Relaxed structures: LaPd2Si2

Biaxial strain was applied to LaPd2Si2 in the (001) plane. Positive strain is tensile. The atoms and the rest of the lattice relaxed, so that the only stress is the imposed one.

LaPd2Si2 (I4/mmm), -0.75% biaxial strain in the (001) plane, relaxed in PBE (VASP):
{"group": "I4/mmm", "cell": {"a": 4.272, "c": 10.048}, "sites": [["La", "2a", 0, 0, 0], ["Pd", "4d", 0, 0.5, 0.25], ["Si", "4e", 0, 0, 0.3799]]}

LaPd2Si2 (I4/mmm), +0.75% biaxial strain in the (001) plane, relaxed in PBE (VASP):
{"group": "I4/mmm", "cell": {"a": 4.336, "c": 9.898}, "sites": [["La", "2a", 0, 0, 0], ["Pd", "4d", 0, 0.5, 0.25], ["Si", "4e", 0, 0, 0.3783]]}

LaPd2Si2 (I4/mmm), +1.5% biaxial strain in the (001) plane, relaxed in PBE (VASP):
{"group": "I4/mmm", "cell": {"a": 4.369, "c": 9.824}, "sites": [["La", "2a", 0, 0, 0], ["Pd", "4d", 0, 0.5, 0.25], ["Si", "4e", 0, 0, 0.3775]]}

LaPd2Si2 (I4/mmm), +1.5% biaxial strain in the (001) plane, other dimensions held, relaxed in PBE (VASP):
{"group": "I4/mmm", "cell": {"a": 4.369, "c": 9.973}, "sites": [["La", "2a", 0, 0, 0], ["Pd", "4d", 0, 0.5, 0.25], ["Si", "4e", 0, 0, 0.3778]]}
